Relaxed structures: In4Ga3AlN8

In In4Ga3AlN8, one N atom in 16 (next to 3 Ga and 1 In) was replaced by C or As. All runs used one cell of 32 atoms, in which the atoms and the lattice relaxed.

In4Ga3AlN8 (Cmm2), relaxed in r2SCAN:
{"group": "Cmm2", "cell": {"a": 6.683, "b": 6.688, "c": 9.462}, "sites": [["Al", "2b", 0, 0.5, 0.5146], ["Ga", "2b", 0, 0.5, 0.9848], ["Ga", "4c", 0.25, 0.25, 0.7478], ["In", "2a", 0, 0, 0.5133], ["In", "2a", 0, 0, 0.987], ["In", "4c", 0.25, 0.25, 0.2522], ["N", "4d", 0.231, 0.5, 0.6353], ["N", "4d", 0.2332, 0.5, 0.1109], ["N", "4e", 0, 0.263, 0.8599], ["N", "4e", 0, 0.2724, 0.394]]}

In4Ga3AlN8 (Cmm2), relaxed in PBEsol:
{"group": "Cmm2", "cell": {"a": 6.675, "b": 6.681, "c": 9.453}, "sites": [["Al", "2b", 0, 0.5, 0.5144], ["Ga", "2b", 0, 0.5, 0.9851], ["Ga", "4c", 0.25, 0.25, 0.7479], ["In", "2a", 0, 0, 0.5129], ["In", "2a", 0, 0, 0.9873], ["In", "4c", 0.25, 0.25, 0.2521], ["N", "4d", 0.2315, 0.5, 0.6354], ["N", "4d", 0.2334, 0.5, 0.1111], ["N", "4e", 0, 0.2629, 0.8602], ["N", "4e", 0, 0.2718, 0.3935]]}

In4Ga3AlN8 (Cmm2), relaxed in r2SCAN+D4:
{"group": "Cmm2", "cell": {"a": 6.664, "b": 6.669, "c": 9.435}, "sites": [["Al", "2b", 0, 0.5, 0.5147], ["Ga", "2b", 0, 0.5, 0.9846], ["Ga", "4c", 0.25, 0.25, 0.7478], ["In", "2a", 0, 0, 0.5133], ["In", "2a", 0, 0, 0.987], ["In", "4c", 0.25, 0.25, 0.2522], ["N", "4d", 0.2311, 0.5, 0.6354], ["N", "4d", 0.2332, 0.5, 0.1109], ["N", "4e", 0, 0.263, 0.8599], ["N", "4e", 0, 0.2724, 0.394]]}

In4Ga3AlN8 (Cmm2), relaxed in r2SCAN0:
{"group": "Cmm2", "cell": {"a": 6.637, "b": 6.642, "c": 9.405}, "sites": [["Al", "2b", 0, 0.5, 0.5143], ["Ga", "2b", 0, 0.5, 0.985], ["Ga", "4c", 0.25, 0.25, 0.7478], ["In", "2a", 0, 0, 0.5133], ["In", "2a", 0, 0, 0.987], ["In", "4c", 0.25, 0.25, 0.2521], ["N", "4d", 0.2317, 0.5, 0.6353], ["N", "4d", 0.2339, 0.5, 0.1113], ["N", "4e", 0, 0.2627, 0.8602], ["N", "4e", 0, 0.2715, 0.3934]]}

In4Ga3AlN8 (Cmm2), relaxed in HSE06:
{"group": "Cmm2", "cell": {"a": 6.672, "b": 6.676, "c": 9.45}, "sites": [["Al", "2b", 0, 0.5, 0.514], ["Ga", "2b", 0, 0.5, 0.9854], ["Ga", "4c", 0.25, 0.25, 0.7477], ["In", "2a", 0, 0, 0.513], ["In", "2a", 0, 0, 0.9873], ["In", "4c", 0.25, 0.25, 0.2523], ["N", "4d", 0.2317, 0.5, 0.6349], ["N", "4d", 0.2342, 0.5, 0.1116], ["N", "4e", 0, 0.2625, 0.8604], ["N", "4e", 0, 0.2714, 0.3933]]}

C substituting for N (next to 3 Ga and 1 In) in In4Ga3AlN8 (Cmm2), 1 in 16, relaxed in r2SCAN:
32
Lattice="0 6.7159 0 -6.6738 0 -0.0166 3.3603 -3.3579 9.5116" pbc="T T T"
N -3.331 1.561 1.046
N -3.331 5.155 1.046
N 0.031 1.774 1.076
N 0.031 4.941 1.076
In -4.993 1.669 2.409
In -1.658 1.67 2.394
In -4.993 5.047 2.409
In -1.658 5.046 2.394
N -1.8 0 3.739
N -5.141 3.358 3.726
N -1.516 3.358 3.713
N -4.837 0 3.751
Al -3.319 0 4.892
In 0.011 0 4.897
In -3.325 3.358 4.865
Al -0.002 3.358 4.87
N -0.006 -1.824 6.01
N -3.312 -1.561 6.016
N -3.312 1.561 6.016
N -0.006 1.824 6.01
Ga -1.655 -1.69 7.096
Ga 1.659 -1.693 7.111
Ga -1.655 1.69 7.096
Ga 1.659 1.693 7.111
C 1.805 0 8.144
N -1.726 0 8.162
N -1.568 3.358 8.17
N 1.594 3.358 8.165
Ga 0.019 3.358 9.349
Ga -3.321 0 9.398
In 0.016 0 9.399
In -3.331 3.358 9.369

C substituting for N (next to 3 Ga and 1 In) in In4Ga3AlN8 (Cmm2), 1 in 16, relaxed in PBEsol:
32
Lattice="0 6.708 0 -6.6628 0 -0.0159 3.3538 -3.354 9.5015" pbc="T T T"
N -3.327 1.561 1.046
N -3.327 5.147 1.046
N 0.03 1.771 1.075
N 0.03 4.937 1.075
In -4.985 1.667 2.406
In -1.656 1.668 2.39
In -4.985 5.041 2.406
In -1.656 5.04 2.39
N -4.834 0 3.743
N -1.795 0 3.731
N -5.129 3.354 3.718
N -1.517 3.354 3.703
Al -3.314 0 4.887
In 0.01 0 4.889
In -3.319 3.354 4.857
Al -0.003 3.354 4.863
N -0.005 -1.818 6.005
N -3.308 -1.563 6.011
N -3.308 1.563 6.011
N -0.005 1.818 6.005
Ga -1.653 -1.688 7.091
Ga 1.657 -1.688 7.107
Ga -1.653 1.688 7.091
Ga 1.657 1.688 7.107
C 1.798 0 8.14
N -1.724 0 8.157
N -1.566 3.354 8.164
N 1.591 3.354 8.158
Ga 0.019 3.354 9.342
Ga -3.317 0 9.389
In 0.019 0 9.389
In -3.326 3.354 9.362

C substituting for N (next to 3 Ga and 1 In) in In4Ga3AlN8 (Cmm2), 1 in 16, relaxed in r2SCAN+D4:
32
Lattice="0 6.6965 0 -6.6533 0 -0.017 3.3506 -3.3483 9.4854" pbc="T T T"
N -3.321 1.556 1.043
N -3.321 5.141 1.043
N 0.031 1.77 1.072
N 0.031 4.927 1.072
In -4.977 1.664 2.402
In -1.652 1.665 2.387
In -4.977 5.033 2.402
In -1.652 5.031 2.387
N -4.822 0 3.741
N -1.795 0 3.729
N -5.124 3.348 3.715
N -1.511 3.348 3.702
Al -3.308 0 4.879
In 0.011 0 4.884
In -3.314 3.348 4.851
Al -0.002 3.348 4.856
N -0.005 -1.819 5.993
N -3.302 -1.557 6
N -3.302 1.557 6
N -0.005 1.819 5.993
Ga -1.65 -1.685 7.077
Ga 1.655 -1.689 7.091
Ga -1.65 1.685 7.077
Ga 1.655 1.689 7.091
N -1.72 0 8.139
C 1.8 0 8.121
N -1.563 3.348 8.148
N 1.589 3.348 8.142
In -3.321 3.348 9.343
Ga 0.019 3.348 9.323
Ga -3.309 0 9.371
In 0.017 0 9.373

C substituting for N (next to 3 Ga and 1 In) in In4Ga3AlN8 (Cmm2), 1 in 16, relaxed in HSE06:
32
Lattice="0 6.7036 0 -6.6607 0 -0.0158 3.3526 -3.3518 9.5064" pbc="T T T"
N -3.325 1.564 1.054
N 0.029 1.764 1.085
N 0.029 4.94 1.085
N -3.325 5.139 1.054
In -4.983 1.665 2.41
In -1.655 1.667 2.395
In -4.983 5.039 2.41
In -1.655 5.037 2.395
N -4.836 0 3.744
N -1.793 0 3.732
N -5.124 3.352 3.718
N -1.519 3.352 3.704
Al -3.314 0 4.885
In 0.01 0 4.891
In -3.317 3.352 4.858
Al -0.002 3.352 4.86
N -0.007 -1.817 6
N -3.306 -1.563 6.008
N -3.306 1.563 6.008
N -0.007 1.817 6
Ga -1.653 -1.69 7.09
Ga 1.655 -1.696 7.1
Ga -1.653 1.69 7.09
Ga 1.655 1.696 7.1
C 1.806 0 8.133
N -1.72 0 8.16
N -1.569 3.352 8.172
N 1.593 3.352 8.167
Ga -3.316 0 9.412
In 0.011 0 9.404
In -3.325 3.352 9.369
Ga 0.018 3.352 9.352

As substituting for N (next to 3 Ga and 1 In) in In4Ga3AlN8 (Cmm2), 1 in 16, relaxed in r2SCAN:
32
Lattice="0 6.8108 0 -6.7938 0 -0.014 3.4167 -3.4054 9.563" pbc="T T T"
Ga -6.595 3.405 0.052
In -3.606 3.405 0.086
N -3.433 1.531 1.125
N 0.082 1.753 1.131
N 0.082 5.057 1.131
N -3.433 5.28 1.125
In -1.683 1.671 2.377
In -1.683 5.139 2.377
In -5.079 1.644 2.506
In -5.079 5.167 2.506
N -1.522 3.405 3.636
N -1.835 0 3.756
N -5.214 3.405 3.756
N -4.941 0 3.87
In -3.311 3.405 4.805
Al -0.032 3.405 4.811
Al -3.364 0 4.927
In -0.023 0 4.94
N -0.049 -1.888 5.976
N -3.342 -1.624 6
N -3.342 1.624 6
N -0.049 1.888 5.976
Ga 1.675 -1.905 6.961
Ga 1.675 1.905 6.961
Ga -1.688 -1.721 7.137
Ga -1.688 1.721 7.137
N -1.765 0 8.209
As 1.78 0 8.241
N -1.594 3.405 8.217
N 1.614 3.405 8.206
In -3.382 3.405 9.408
Ga -0.005 3.405 9.421

As substituting for N (next to 3 Ga and 1 In) in In4Ga3AlN8 (Cmm2), 1 in 16, relaxed in PBEsol:
32
Lattice="0 6.8042 0 -6.7803 0 -0.0151 3.4115 -3.4021 9.5598" pbc="T T T"
Ga -6.573 3.402 0.067
In -3.592 3.402 0.088
N -3.426 1.53 1.122
N 0.083 1.748 1.134
N 0.083 5.056 1.134
N -3.426 5.274 1.122
In -1.68 1.669 2.375
In -1.68 5.136 2.375
In -5.066 1.642 2.505
In -5.066 5.163 2.505
N -1.522 3.402 3.625
N -1.83 0 3.75
N -5.2 3.402 3.749
N -4.936 0 3.866
In -3.303 3.402 4.799
Al -0.034 3.402 4.805
Al -3.358 0 4.926
In -0.025 0 4.935
N -0.052 -1.884 5.974
N -3.336 -1.626 5.999
N -3.336 1.626 5.999
N -0.052 1.884 5.974
Ga 1.672 -1.908 6.955
Ga 1.672 1.908 6.955
Ga -1.685 -1.721 7.137
Ga -1.685 1.721 7.137
N -1.757 0 8.207
As 1.791 0 8.234
N -1.592 3.402 8.216
N 1.611 3.402 8.208
In -3.375 3.402 9.407
Ga -0.005 3.402 9.417

As substituting for N (next to 3 Ga and 1 In) in In4Ga3AlN8 (Cmm2), 1 in 16, relaxed in r2SCAN+D4:
32
Lattice="0 6.7911 0 -6.7734 0 -0.0144 3.4071 -3.3956 9.5336" pbc="T T T"
Ga -6.575 3.396 0.051
In -3.596 3.396 0.087
N -3.423 1.525 1.121
N 0.083 1.748 1.127
N 0.083 5.043 1.127
N -3.423 5.266 1.121
In -1.677 1.666 2.368
In -1.677 5.125 2.368
In -5.063 1.638 2.499
In -5.063 5.153 2.499
N -1.516 3.396 3.622
N -1.83 0 3.745
N -5.198 3.396 3.744
N -4.927 0 3.861
In -3.299 3.396 4.79
Al -0.032 3.396 4.796
Al -3.353 0 4.914
In -0.024 0 4.927
N -0.05 -1.883 5.958
N -3.331 -1.62 5.983
N -3.331 1.62 5.983
N -0.05 1.883 5.958
Ga 1.671 -1.9 6.938
Ga 1.671 1.9 6.938
Ga -1.682 -1.716 7.116
Ga -1.682 1.716 7.116
N -1.758 0 8.181
As 1.775 0 8.215
N -1.589 3.396 8.191
N 1.609 3.396 8.181
In -3.372 3.396 9.378
Ga -0.005 3.396 9.39

As substituting for N (next to 3 Ga and 1 In) in In4Ga3AlN8 (Cmm2), 1 in 16, relaxed in r2SCAN0:
32
Lattice="0 6.7635 0 -6.7484 0 -0.0134 3.3932 -3.3818 9.5008" pbc="T T T"
Ga -6.549 3.382 0.055
In -3.572 3.382 0.081
N -3.411 1.526 1.121
N 0.082 1.737 1.128
N 0.082 5.026 1.128
N -3.411 5.238 1.121
In -1.672 1.66 2.36
In -1.672 5.104 2.36
In -5.044 1.633 2.49
In -5.044 5.13 2.49
N -1.518 3.382 3.606
N -1.819 0 3.726
N -5.175 3.382 3.728
N -4.916 0 3.839
In -3.287 3.382 4.773
Al -0.035 3.382 4.778
Al -3.344 0 4.894
In -0.025 0 4.909
N -0.051 -1.871 5.937
N -0.051 1.871 5.937
N -3.322 -1.619 5.961
N -3.322 1.619 5.961
Ga 1.662 -1.893 6.914
Ga 1.662 1.893 6.914
Ga -1.678 -1.708 7.094
Ga -1.678 1.708 7.094
N -1.747 0 8.162
As 1.774 0 8.186
N -1.587 3.382 8.168
N 1.604 3.382 8.156
In -3.36 3.382 9.348
Ga -0.006 3.382 9.363

As substituting for N (next to 3 Ga and 1 In) in In4Ga3AlN8 (Cmm2), 1 in 16, relaxed in HSE06:
32
Lattice="0 6.7985 0 -6.7851 0 -0.0129 3.4109 -3.3993 9.5469" pbc="T T T"
Ga -6.582 3.399 0.061
In -3.588 3.399 0.081
N -3.429 1.537 1.13
N 0.08 1.744 1.137
N 0.08 5.055 1.137
N -3.429 5.262 1.13
In -1.682 1.669 2.374
In -1.682 5.129 2.374
In -5.072 1.642 2.502
In -5.072 5.156 2.502
N -1.528 3.399 3.625
N -1.829 0 3.744
N -5.204 3.399 3.746
N -4.944 0 3.856
In -3.306 3.399 4.795
Al -0.036 3.399 4.799
Al -3.364 0 4.915
In -0.025 0 4.929
N -0.053 -1.881 5.963
N -3.341 -1.626 5.986
N -3.341 1.626 5.986
N -0.053 1.881 5.963
Ga 1.67 -1.904 6.946
Ga 1.67 1.904 6.946
Ga -1.688 -1.716 7.128
Ga -1.688 1.716 7.128
N -1.755 0 8.205
As 1.787 0 8.225
N -1.598 3.399 8.209
N 1.614 3.399 8.198
In -3.379 3.399 9.397
Ga -0.008 3.399 9.412
